Relaxed structures: LaYCo4Au4As4

A uniaxial stress strained LaYCo4Au4As4 along [100]. Positive strain is tensile. Indices refer to the conventional cell of the ordered crystal (Pm). The atoms and the rest of the lattice relaxed, so that the only stress is the imposed one.

LaYCo4Au4As4 (Pm), -1% uniaxial strain along [100], spin-polarized, relaxed in PBEsol:
{"group": "Pm", "cell": {"a": 7.426, "b": 3.765, "c": 8.403, "beta": 95.86}, "sites": [["As", "1a", 0.1792, 0, 0.2018], ["As", "1a", 0.8007, 0, 0.7449], ["As", "1b", 0.3099, 0.5, 0.7327], ["As", "1b", 0.6572, 0.5, 0.2491], ["Au", "1a", 0.3649, 0, 0.954], ["Au", "1a", 0.7238, 0, 0.0428], ["Au", "1a", 0.8615, 0, 0.3832], ["Au", "1b", 0.1398, 0.5, 0.4391], ["Co", "1a", 0.1103, 0, 0.687], ["Co", "1b", 0.3517, 0.5, 0.1942], ["Co", "1b", 0.6297, 0.5, 0.81], ["Co", "1b", 0.8678, 0.5, 0.6069], ["La", "1a", 0.4795, 0, 0.4975], ["Y", "1b", 0.024, 0.5, 0.9568]]}

LaYCo4Au4As4 (Pm), +1% uniaxial strain along [100], spin-polarized, relaxed in PBEsol:
{"group": "Pm", "cell": {"a": 7.574, "b": 3.74, "c": 8.35, "beta": 96.46}, "sites": [["As", "1a", 0.1783, 0, 0.205], ["As", "1a", 0.8043, 0, 0.7439], ["As", "1b", 0.3126, 0.5, 0.736], ["As", "1b", 0.6534, 0.5, 0.2457], ["Au", "1a", 0.3636, 0, 0.9584], ["Au", "1a", 0.7207, 0, 0.0385], ["Au", "1a", 0.8588, 0, 0.3806], ["Au", "1b", 0.138, 0.5, 0.4405], ["Co", "1a", 0.1113, 0, 0.6865], ["Co", "1b", 0.3513, 0.5, 0.1985], ["Co", "1b", 0.6313, 0.5, 0.8041], ["Co", "1b", 0.8703, 0.5, 0.6058], ["La", "1a", 0.4806, 0, 0.4985], ["Y", "1b", 0.0255, 0.5, 0.958]]}

LaYCo4Au4As4 (Pm), +2% uniaxial strain along [100], spin-polarized, relaxed in PBEsol:
{"group": "Pm", "cell": {"a": 7.651, "b": 3.726, "c": 8.332, "beta": 96.89}, "sites": [["As", "1a", 0.1771, 0, 0.2074], ["As", "1a", 0.8068, 0, 0.7432], ["As", "1b", 0.3148, 0.5, 0.7381], ["As", "1b", 0.6511, 0.5, 0.2432], ["Au", "1a", 0.3616, 0, 0.9616], ["Au", "1a", 0.7181, 0, 0.0353], ["Au", "1a", 0.8572, 0, 0.3791], ["Au", "1b", 0.1374, 0.5, 0.4415], ["Co", "1a", 0.1126, 0, 0.6868], ["Co", "1b", 0.3507, 0.5, 0.201], ["Co", "1b", 0.6331, 0.5, 0.8004], ["Co", "1b", 0.8723, 0.5, 0.6051], ["La", "1a", 0.4812, 0, 0.499], ["Y", "1b", 0.0262, 0.5, 0.9585]]}

LaYCo4Au4As4 (Pm), +2% uniaxial strain along [100], other dimensions held, spin-polarized, relaxed in PBEsol:
{"group": "Pm", "cell": {"a": 7.651, "b": 3.754, "c": 8.369, "beta": 96.12}, "sites": [["As", "1a", 0.1815, 0, 0.2054], ["As", "1a", 0.805, 0, 0.744], ["As", "1b", 0.3111, 0.5, 0.736], ["As", "1b", 0.6538, 0.5, 0.2455], ["Au", "1a", 0.363, 0, 0.9575], ["Au", "1a", 0.7177, 0, 0.0371], ["Au", "1a", 0.8581, 0, 0.3807], ["Au", "1b", 0.1375, 0.5, 0.4402], ["Co", "1a", 0.1111, 0, 0.6873], ["Co", "1b", 0.3531, 0.5, 0.1985], ["Co", "1b", 0.6307, 0.5, 0.8018], ["Co", "1b", 0.8722, 0.5, 0.6068], ["La", "1a", 0.4806, 0, 0.4993], ["Y", "1b", 0.0247, 0.5, 0.9599]]}
